Crystal record: Co7SnO12 (R-3)

The starting structure is that of Mn7PbO12 (R-3), with Mn replaced by Co, and Pb replaced by Sn.

Method
VASP relaxed the atoms and the lattice in PBE+U, with PBE PAW potentials (O, Co, Sn_d), a 520 eV cutoff, Gaussian smearing of 0.05 eV, U = 3.32 eV on Co d and 5×5×5 k-points along the computed cell's own vectors. r2SCAN was run once at that geometry, with no U, from the same starting spins. The spins are collinear and spin–orbit coupling is left out, so no moment has an orbital part. An atom's moment is the part within a sphere round it, so the atoms' moments needn't add up to the cell's. In a test, such moments on V to Ni lay typically 0.2 to 0.4 μB from measured ordered moments. In a test, a search of spin orders like the one below ended with antiparallel spins for three in four known antiferromagnets, and with parallel ones for seven in eight ferromagnets.

Computing times, on virtual CPUs of a shared server
Method | k-points | Work | Runs | Total CPU time
PBE+U (VASP) | 5×5×5 | 1 cell of 20 atoms, relaxed | 21 | 43 h
r2SCAN (VASP) | 5×5×5 | 1 cell of 20 atoms, fixed geometry | 1 | 40 min
A total includes any relaxation, mostly from another method's geometry, and further runs for band edges, spin states, other properties or references, whose cells and meshes can differ.

A machine-learned potential finds that the relaxed structure, once disturbed, distorts and gains about 7 meV per atom or more. In a metal, r2SCAN tends to overstate moments. The PBE+U formation energy is against the pure elements, each relaxed by the same method but with no U on Co. It includes the fitted corrections of Wang et al. (2021) that the Materials Project uses: −0.687 eV for each O and −1.638 eV for each Co. In a test on known compounds, such values lay typically 0.05 eV per atom from measured enthalpies, and over 0.18 in one case of ten. It doesn't show whether the crystal is stable against other compounds.

Results
Net spin moment of the 20-atom cell: PBE+U gives 5.14 μB, r2SCAN gives 5.01 μB
Formation energy: PBE+U gives −1.245 eV/atom
Volume: PBE+U gives 9.17 Å³ per atom

In PBE+U the state given has parallel spins, and no gap or one of under 0.1 eV. Its spins started with sizes of 0.6 μB on Co. The crystal was first relaxed from a start with parallel spins, and one other pattern of signs was then tried at that geometry. The first state is the one given. The other had antiparallel spins that don't cancel, with a net moment of 1.47 μB for this cell, and lay 2 meV per atom of Co above it. So small a difference leaves the true order open. The relaxation kept the symmetry of the atoms and their starting spins. Any distortions of under 0.02 Å were then averaged out.

Structure
The crystal is trigonal, R-3 (No. 148, hexagonal axes), with a = 10.106 Å, c = 6.224 Å. These and the sites are of the conventional cell, and the computed one has 20 atoms.

Element | Site | Position | Spin moment in PBE+U (μB) | Spin moment in r2SCAN (μB)
O | 18f | 0.0466, 0.2796, 0.0880 | 0.01 | 0.04
O | 18f | 0.1524, 0.1417, 0.3050 | −0.05 | −0.03
Co | 9e | 0, 1/2, 0 | 1.86 | 1.73
Co | 9d | 0, 1/2, 1/2 | −0.01 | −0.03
Co | 3b | 0, 0, 1/2 | −0.03 | −0.08
Sn | 3a | 0, 0, 0 | −0.18 | −0.14